Relaxed structures: Pd7Sn

In Pd7Sn, every Sn atom was replaced by Ga or Sb. Each began in the structure of Pd7Sn, and the atoms and the lattice relaxed within its symmetry.

Pd7Sn (Fm-3m), relaxed in SOGGA (VASP):
{"group": "Fm-3m", "cell": {"a": 7.815}, "sites": [["Pd", "4a", 0, 0, 0], ["Pd", "24d", 0, 0.25, 0.25], ["Sn", "4b", 0, 0, 0.5]]}

Pd7Sn (Fm-3m), relaxed in LDA (GPAW):
{"group": "Fm-3m", "cell": {"a": 7.776}, "sites": [["Pd", "4a", 0, 0, 0], ["Pd", "24d", 0, 0.25, 0.25], ["Sn", "4b", 0, 0, 0.5]]}

Pd7Sn (Fm-3m), relaxed in r2SCAN+SOC (our DFT code):
{"group": "Fm-3m", "cell": {"a": 7.908}, "sites": [["Pd", "4a", 0, 0, 0], ["Pd", "24d", 0, 0.25, 0.25], ["Sn", "4b", 0, 0, 0.5]]}

Pd7Sn (Fm-3m), relaxed in HSEsol (our DFT code):
{"group": "Fm-3m", "cell": {"a": 7.819}, "sites": [["Pd", "4a", 0, 0, 0], ["Pd", "24d", 0, 0.25, 0.25], ["Sn", "4b", 0, 0, 0.5]]}

Pd7Sn (Fm-3m), relaxed in HSE06 (our DFT code):
{"group": "Fm-3m", "cell": {"a": 7.904}, "sites": [["Pd", "4a", 0, 0, 0], ["Pd", "24d", 0, 0.25, 0.25], ["Sn", "4b", 0, 0, 0.5]]}

Pd7Ga (Fm-3m), relaxed in PBEsol (our DFT code):
{"group": "Fm-3m", "cell": {"a": 7.732}, "sites": [["Ga", "4b", 0, 0, 0.5], ["Pd", "4a", 0, 0, 0], ["Pd", "24d", 0, 0.25, 0.25]]}

Pd7Ga (Fm-3m), relaxed in SOGGA (VASP):
{"group": "Fm-3m", "cell": {"a": 7.699}, "sites": [["Ga", "4b", 0, 0, 0.5], ["Pd", "4a", 0, 0, 0], ["Pd", "24d", 0, 0.25, 0.25]]}

Pd7Ga (Fm-3m), relaxed in r2SCAN+SOC (our DFT code):
{"group": "Fm-3m", "cell": {"a": 7.789}, "sites": [["Ga", "4b", 0, 0, 0.5], ["Pd", "4a", 0, 0, 0], ["Pd", "24d", 0, 0.25, 0.25]]}

Pd7Ga (Fm-3m), relaxed in HSE06 (our DFT code):
{"group": "Fm-3m", "cell": {"a": 7.787}, "sites": [["Ga", "4b", 0, 0, 0.5], ["Pd", "4a", 0, 0, 0], ["Pd", "24d", 0, 0.25, 0.25]]}

Pd7Sb (Fm-3m), relaxed in SOGGA (VASP):
{"group": "Fm-3m", "cell": {"a": 7.822}, "sites": [["Pd", "4a", 0, 0, 0], ["Pd", "24d", 0, 0.25, 0.25], ["Sb", "4b", 0, 0, 0.5]]}

Pd7Sb (Fm-3m), relaxed in LDA (GPAW):
{"group": "Fm-3m", "cell": {"a": 7.788}, "sites": [["Pd", "4a", 0, 0, 0], ["Pd", "24d", 0, 0.25, 0.25], ["Sb", "4b", 0, 0, 0.5]]}

Pd7Sb (Fm-3m), relaxed in r2SCAN+SOC (our DFT code):
{"group": "Fm-3m", "cell": {"a": 7.919}, "sites": [["Pd", "4a", 0, 0, 0], ["Pd", "24d", 0, 0.25, 0.25], ["Sb", "4b", 0, 0, 0.5]]}

Pd7Sb (Fm-3m), relaxed in HSEsol (our DFT code):
{"group": "Fm-3m", "cell": {"a": 7.825}, "sites": [["Pd", "4a", 0, 0, 0], ["Pd", "24d", 0, 0.25, 0.25], ["Sb", "4b", 0, 0, 0.5]]}

Pd7Sb (Fm-3m), relaxed in HSE06 (our DFT code):
{"group": "Fm-3m", "cell": {"a": 7.908}, "sites": [["Pd", "4a", 0, 0, 0], ["Pd", "24d", 0, 0.25, 0.25], ["Sb", "4b", 0, 0, 0.5]]}

Pd7Ga (Fm-3m), held on the lattice of Pd7Sn, relaxed in r2SCAN (our DFT code):
{"group": "Fm-3m", "cell": {"a": 7.908}, "sites": [["Ga", "4b", 0, 0, 0.5], ["Pd", "4a", 0, 0, 0], ["Pd", "24d", 0, 0.25, 0.25]]}

Pd7Ga (Fm-3m), held on the lattice of Pd7Sn, relaxed in PBEsol (our DFT code):
{"group": "Fm-3m", "cell": {"a": 7.848}, "sites": [["Ga", "4b", 0, 0, 0.5], ["Pd", "4a", 0, 0, 0], ["Pd", "24d", 0, 0.25, 0.25]]}

Pd7Ga (Fm-3m), held on the lattice of Pd7Sn, relaxed in SOGGA (VASP):
{"group": "Fm-3m", "cell": {"a": 7.815}, "sites": [["Ga", "4b", 0, 0, 0.5], ["Pd", "4a", 0, 0, 0], ["Pd", "24d", 0, 0.25, 0.25]]}

Pd7Ga (Fm-3m), held on the lattice of Pd7Sn, relaxed in r2SCAN+SOC (our DFT code):
{"group": "Fm-3m", "cell": {"a": 7.908}, "sites": [["Ga", "4b", 0, 0, 0.5], ["Pd", "4a", 0, 0, 0], ["Pd", "24d", 0, 0.25, 0.25]]}

Pd7Ga (Fm-3m), held on the lattice of Pd7Sn, relaxed in HSE06 (our DFT code):
{"group": "Fm-3m", "cell": {"a": 7.904}, "sites": [["Ga", "4b", 0, 0, 0.5], ["Pd", "4a", 0, 0, 0], ["Pd", "24d", 0, 0.25, 0.25]]}
